Computed properties of Rb2MgCdAs2 (P-4m2)

Rb2MgCdAs2 was built from K2MgCdAs2 (P-4m2) by replacing K by Rb.

The geometry is from r2SCAN (VASP, 450 eV cutoff) under symmetry constraints. Single-point runs followed with the hybrid HSE06 (VASP). Values from PBEsol (Quantum ESPRESSO) and the machine-learned potential PET-OMAD-S follow a separate relaxation.

Computing times, on virtual CPUs of a shared Intel Xeon server
Method | k-points | One run
r2SCAN (VASP) | 6×6×4 | not given
PBEsol (Quantum ESPRESSO) | 6×6×4 | 3.1 min on 4 CPUs
mBJ (VASP) | 6×6×4 | not given
HSE06 (VASP) | 3×3×2 | not given
HSEsol (VASP) | 3×3×2 | not given
PET-OMAD-S | n/a | under 1 s on 1 CPU
One run is the wall time to compute the 6-atom cell from scratch, at fixed geometry with those k-points, plus any analysis of its bands, orbitals and charges, which differs between methods.

The crystal is tetragonal (P-4m2). Its primitive cell in fractional coordinates:
a, b, c = 4.605, 4.605, 8.226 Å; α, β, γ = 90°, 90°, 90°
Mg 0 0 0
Rb 0 0.5 0.3536
Rb 0.5 0 0.6464
As 0 0.5 0.8127
As 0.5 0 0.1873
Cd 0.5 0.5 0

At 0 K, r2SCAN finds no imaginary vibration at the zone centre.

Band gap (eV): r2SCAN gives 0.91, HSE06 gives 1.16, PBEsol gives 0.44
Formation energy (eV/atom): r2SCAN gives −0.692, PBEsol gives −0.545, PET-OMAD-S gives −0.542
Volume per atom (Å³): r2SCAN gives 29.08, PBEsol gives 28.31, PET-OMAD-S gives 28.21
Bulk modulus (GPa): PBEsol gives 25, PET-OMAD-S gives 25
Harmonic-mean electron mass (m_e): r2SCAN gives 0.129, PBEsol gives 0.083
Harmonic-mean hole mass (m_e): r2SCAN gives 0.52, PBEsol gives 0.46
Shear modulus (GPa): PBEsol gives 17, PET-OMAD-S gives 16

In r2SCAN the gap is indirect; the valence edge is mainly As p; the conduction edge is mainly As s and Cd s. mBJ in the program VASP disagrees on the band gap, giving 1.56 eV.